Relaxed structures: Cu3AgCl4

Biaxial strain was applied to Cu3AgCl4 in the (001) plane. Positive strain is tensile. The atoms and the rest of the lattice relaxed, so that the only stress is the imposed one.

Cu3AgCl4 (I-42m), relaxed in r2SCAN+D4 (our DFT code):
{"group": "I-42m", "cell": {"a": 5.522, "c": 10.784}, "sites": [["Ag", "2b", 0, 0, 0.5], ["Cl", "8i", 0.2289, 0.2289, 0.8649], ["Cu", "2a", 0, 0, 0], ["Cu", "4d", 0, 0.5, 0.25]]}

Cu3AgCl4 (I-42m), relaxed in HSEsol (our DFT code):
{"group": "I-42m", "cell": {"a": 5.502, "c": 10.879}, "sites": [["Ag", "2b", 0, 0, 0.5], ["Cl", "8i", 0.2309, 0.2309, 0.866], ["Cu", "2a", 0, 0, 0], ["Cu", "4d", 0, 0.5, 0.25]]}

Cu3AgCl4 (I-42m), relaxed in LDA (CP2K):
{"group": "I-42m", "cell": {"a": 5.401, "c": 10.654}, "sites": [["Ag", "2b", 0, 0, 0.5], ["Cl", "8i", 0.2297, 0.2297, 0.8653], ["Cu", "2a", 0, 0, 0], ["Cu", "4d", 0, 0.5, 0.25]]}

Cu3AgCl4 (I-42m), -1.6% biaxial strain in the (001) plane, relaxed in HSE06 (our DFT code):
{"group": "I-42m", "cell": {"a": 5.522, "c": 11.39}, "sites": [["Ag", "2b", 0, 0, 0.5], ["Cl", "8i", 0.2308, 0.2308, 0.8662], ["Cu", "2a", 0, 0, 0], ["Cu", "4d", 0, 0.5, 0.25]]}

Cu3AgCl4 (I-42m), -1.6% biaxial strain in the (001) plane, relaxed in PBEsol (our DFT code):
{"group": "I-42m", "cell": {"a": 5.366, "c": 11.074}, "sites": [["Ag", "2b", 0, 0, 0.5], ["Cl", "8i", 0.2298, 0.2298, 0.8656], ["Cu", "2a", 0, 0, 0], ["Cu", "4d", 0, 0.5, 0.25]]}

Cu3AgCl4 (I-42m), -1.6% biaxial strain in the (001) plane, relaxed in r2SCAN (our DFT code):
{"group": "I-42m", "cell": {"a": 5.455, "c": 11.171}, "sites": [["Ag", "2b", 0, 0, 0.5], ["Cl", "8i", 0.2289, 0.2289, 0.8652], ["Cu", "2a", 0, 0, 0], ["Cu", "4d", 0, 0.5, 0.25]]}

Cu3AgCl4 (I-42m), -1.6% biaxial strain in the (001) plane, relaxed in r2SCAN+D4 (our DFT code):
{"group": "I-42m", "cell": {"a": 5.433, "c": 11.103}, "sites": [["Ag", "2b", 0, 0, 0.5], ["Cl", "8i", 0.229, 0.229, 0.8652], ["Cu", "2a", 0, 0, 0], ["Cu", "4d", 0, 0.5, 0.25]]}

Cu3AgCl4 (I-42m), -1.6% biaxial strain in the (001) plane, relaxed in HSEsol (our DFT code):
{"group": "I-42m", "cell": {"a": 5.413, "c": 11.173}, "sites": [["Ag", "2b", 0, 0, 0.5], ["Cl", "8i", 0.2309, 0.2309, 0.8662], ["Cu", "2a", 0, 0, 0], ["Cu", "4d", 0, 0.5, 0.25]]}

Cu3AgCl4 (I-42m), -1.6% biaxial strain in the (001) plane, relaxed in LDA (CP2K):
{"group": "I-42m", "cell": {"a": 5.314, "c": 10.956}, "sites": [["Ag", "2b", 0, 0, 0.5], ["Cl", "8i", 0.2296, 0.2296, 0.8655], ["Cu", "2a", 0, 0, 0], ["Cu", "4d", 0, 0.5, 0.25]]}

Cu3AgCl4 (I-42m), -0.8% biaxial strain in the (001) plane, relaxed in HSE06 (our DFT code):
{"group": "I-42m", "cell": {"a": 5.567, "c": 11.247}, "sites": [["Ag", "2b", 0, 0, 0.5], ["Cl", "8i", 0.2308, 0.2308, 0.8661], ["Cu", "2a", 0, 0, 0], ["Cu", "4d", 0, 0.5, 0.25]]}

Cu3AgCl4 (I-42m), -0.8% biaxial strain in the (001) plane, relaxed in PBEsol (our DFT code):
{"group": "I-42m", "cell": {"a": 5.409, "c": 10.925}, "sites": [["Ag", "2b", 0, 0, 0.5], ["Cl", "8i", 0.2298, 0.2298, 0.8655], ["Cu", "2a", 0, 0, 0], ["Cu", "4d", 0, 0.5, 0.25]]}

Cu3AgCl4 (I-42m), -0.8% biaxial strain in the (001) plane, relaxed in r2SCAN (our DFT code):
{"group": "I-42m", "cell": {"a": 5.499, "c": 11.018}, "sites": [["Ag", "2b", 0, 0, 0.5], ["Cl", "8i", 0.2289, 0.2289, 0.865], ["Cu", "2a", 0, 0, 0], ["Cu", "4d", 0, 0.5, 0.25]]}

Cu3AgCl4 (I-42m), -0.8% biaxial strain in the (001) plane, relaxed in r2SCAN+D4 (our DFT code):
{"group": "I-42m", "cell": {"a": 5.477, "c": 10.947}, "sites": [["Ag", "2b", 0, 0, 0.5], ["Cl", "8i", 0.2289, 0.2289, 0.8651], ["Cu", "2a", 0, 0, 0], ["Cu", "4d", 0, 0.5, 0.25]]}

Cu3AgCl4 (I-42m), -0.8% biaxial strain in the (001) plane, relaxed in HSEsol (our DFT code):
{"group": "I-42m", "cell": {"a": 5.457, "c": 11.027}, "sites": [["Ag", "2b", 0, 0, 0.5], ["Cl", "8i", 0.2309, 0.2309, 0.8661], ["Cu", "2a", 0, 0, 0], ["Cu", "4d", 0, 0.5, 0.25]]}

Cu3AgCl4 (I-42m), -0.8% biaxial strain in the (001) plane, relaxed in LDA (CP2K):
{"group": "I-42m", "cell": {"a": 5.357, "c": 10.806}, "sites": [["Ag", "2b", 0, 0, 0.5], ["Cl", "8i", 0.2296, 0.2296, 0.8654], ["Cu", "2a", 0, 0, 0], ["Cu", "4d", 0, 0.5, 0.25]]}

Cu3AgCl4 (I-42m), +0.8% biaxial strain in the (001) plane, relaxed in HSE06 (our DFT code):
{"group": "I-42m", "cell": {"a": 5.657, "c": 10.958}, "sites": [["Ag", "2b", 0, 0, 0.5], ["Cl", "8i", 0.2308, 0.2308, 0.8659], ["Cu", "2a", 0, 0, 0], ["Cu", "4d", 0, 0.5, 0.25]]}

Cu3AgCl4 (I-42m), +0.8% biaxial strain in the (001) plane, relaxed in PBEsol (our DFT code):
{"group": "I-42m", "cell": {"a": 5.496, "c": 10.627}, "sites": [["Ag", "2b", 0, 0, 0.5], ["Cl", "8i", 0.2298, 0.2298, 0.8653], ["Cu", "2a", 0, 0, 0], ["Cu", "4d", 0, 0.5, 0.25]]}

Cu3AgCl4 (I-42m), +0.8% biaxial strain in the (001) plane, relaxed in r2SCAN (our DFT code):
{"group": "I-42m", "cell": {"a": 5.588, "c": 10.706}, "sites": [["Ag", "2b", 0, 0, 0.5], ["Cl", "8i", 0.2289, 0.2289, 0.8648], ["Cu", "2a", 0, 0, 0], ["Cu", "4d", 0, 0.5, 0.25]]}

Cu3AgCl4 (I-42m), +0.8% biaxial strain in the (001) plane, relaxed in r2SCAN+D4 (our DFT code):
{"group": "I-42m", "cell": {"a": 5.565, "c": 10.63}, "sites": [["Ag", "2b", 0, 0, 0.5], ["Cl", "8i", 0.229, 0.229, 0.8648], ["Cu", "2a", 0, 0, 0], ["Cu", "4d", 0, 0.5, 0.25]]}

Cu3AgCl4 (I-42m), +0.8% biaxial strain in the (001) plane, relaxed in HSEsol (our DFT code):
{"group": "I-42m", "cell": {"a": 5.545, "c": 10.733}, "sites": [["Ag", "2b", 0, 0, 0.5], ["Cl", "8i", 0.231, 0.231, 0.8659], ["Cu", "2a", 0, 0, 0], ["Cu", "4d", 0, 0.5, 0.25]]}

Cu3AgCl4 (I-42m), +0.8% biaxial strain in the (001) plane, relaxed in LDA (CP2K):
{"group": "I-42m", "cell": {"a": 5.444, "c": 10.502}, "sites": [["Ag", "2b", 0, 0, 0.5], ["Cl", "8i", 0.2297, 0.2297, 0.8652], ["Cu", "2a", 0, 0, 0], ["Cu", "4d", 0, 0.5, 0.25]]}

Cu3AgCl4 (I-42m), +1.6% biaxial strain in the (001) plane, relaxed in HSE06 (our DFT code):
{"group": "I-42m", "cell": {"a": 5.702, "c": 10.812}, "sites": [["Ag", "2b", 0, 0, 0.5], ["Cl", "8i", 0.2309, 0.2309, 0.8658], ["Cu", "2a", 0, 0, 0], ["Cu", "4d", 0, 0.5, 0.25]]}

Cu3AgCl4 (I-42m), +1.6% biaxial strain in the (001) plane, relaxed in PBEsol (our DFT code):
{"group": "I-42m", "cell": {"a": 5.54, "c": 10.476}, "sites": [["Ag", "2b", 0, 0, 0.5], ["Cl", "8i", 0.2298, 0.2298, 0.8651], ["Cu", "2a", 0, 0, 0], ["Cu", "4d", 0, 0.5, 0.25]]}

Cu3AgCl4 (I-42m), +1.6% biaxial strain in the (001) plane, relaxed in r2SCAN (our DFT code):
{"group": "I-42m", "cell": {"a": 5.632, "c": 10.549}, "sites": [["Ag", "2b", 0, 0, 0.5], ["Cl", "8i", 0.2289, 0.2289, 0.8646], ["Cu", "2a", 0, 0, 0], ["Cu", "4d", 0, 0.5, 0.25]]}

Cu3AgCl4 (I-42m), +1.6% biaxial strain in the (001) plane, relaxed in r2SCAN+D4 (our DFT code):
{"group": "I-42m", "cell": {"a": 5.609, "c": 10.469}, "sites": [["Ag", "2b", 0, 0, 0.5], ["Cl", "8i", 0.229, 0.229, 0.8646], ["Cu", "2a", 0, 0, 0], ["Cu", "4d", 0, 0.5, 0.25]]}

Cu3AgCl4 (I-42m), +1.6% biaxial strain in the (001) plane, relaxed in HSEsol (our DFT code):
{"group": "I-42m", "cell": {"a": 5.59, "c": 10.583}, "sites": [["Ag", "2b", 0, 0, 0.5], ["Cl", "8i", 0.231, 0.231, 0.8657], ["Cu", "2a", 0, 0, 0], ["Cu", "4d", 0, 0.5, 0.25]]}

Cu3AgCl4 (I-42m), +1.6% biaxial strain in the (001) plane, relaxed in LDA (CP2K):
{"group": "I-42m", "cell": {"a": 5.487, "c": 10.349}, "sites": [["Ag", "2b", 0, 0, 0.5], ["Cl", "8i", 0.2297, 0.2297, 0.865], ["Cu", "2a", 0, 0, 0], ["Cu", "4d", 0, 0.5, 0.25]]}

Cu3AgCl4 (I-42m), +1.6% biaxial strain in the (001) plane, other dimensions held, relaxed in HSE06 (our DFT code):
{"group": "I-42m", "cell": {"a": 5.702, "c": 11.104}, "sites": [["Ag", "2b", 0, 0, 0.5], ["Cl", "8i", 0.2309, 0.2309, 0.866], ["Cu", "2a", 0, 0, 0], ["Cu", "4d", 0, 0.5, 0.25]]}

Cu3AgCl4 (I-42m), +1.6% biaxial strain in the (001) plane, other dimensions held, relaxed in PBEsol (our DFT code):
{"group": "I-42m", "cell": {"a": 5.54, "c": 10.777}, "sites": [["Ag", "2b", 0, 0, 0.5], ["Cl", "8i", 0.2297, 0.2297, 0.8653], ["Cu", "2a", 0, 0, 0], ["Cu", "4d", 0, 0.5, 0.25]]}

Cu3AgCl4 (I-42m), +1.6% biaxial strain in the (001) plane, other dimensions held, relaxed in r2SCAN (our DFT code):
{"group": "I-42m", "cell": {"a": 5.632, "c": 10.862}, "sites": [["Ag", "2b", 0, 0, 0.5], ["Cl", "8i", 0.2288, 0.2288, 0.8648], ["Cu", "2a", 0, 0, 0], ["Cu", "4d", 0, 0.5, 0.25]]}

Cu3AgCl4 (I-42m), +1.6% biaxial strain in the (001) plane, other dimensions held, relaxed in r2SCAN+D4 (our DFT code):
{"group": "I-42m", "cell": {"a": 5.609, "c": 10.789}, "sites": [["Ag", "2b", 0, 0, 0.5], ["Cl", "8i", 0.2289, 0.2289, 0.8648], ["Cu", "2a", 0, 0, 0], ["Cu", "4d", 0, 0.5, 0.25]]}

Cu3AgCl4 (I-42m), +1.6% biaxial strain in the (001) plane, other dimensions held, relaxed in HSEsol (our DFT code):
{"group": "I-42m", "cell": {"a": 5.59, "c": 10.881}, "sites": [["Ag", "2b", 0, 0, 0.5], ["Cl", "8i", 0.231, 0.231, 0.866], ["Cu", "2a", 0, 0, 0], ["Cu", "4d", 0, 0.5, 0.25]]}

Cu3AgCl4 (I-42m), +1.6% biaxial strain in the (001) plane, other dimensions held, relaxed in LDA (CP2K):
{"group": "I-42m", "cell": {"a": 5.487, "c": 10.654}, "sites": [["Ag", "2b", 0, 0, 0.5], ["Cl", "8i", 0.2296, 0.2296, 0.8652], ["Cu", "2a", 0, 0, 0], ["Cu", "4d", 0, 0.5, 0.25]]}
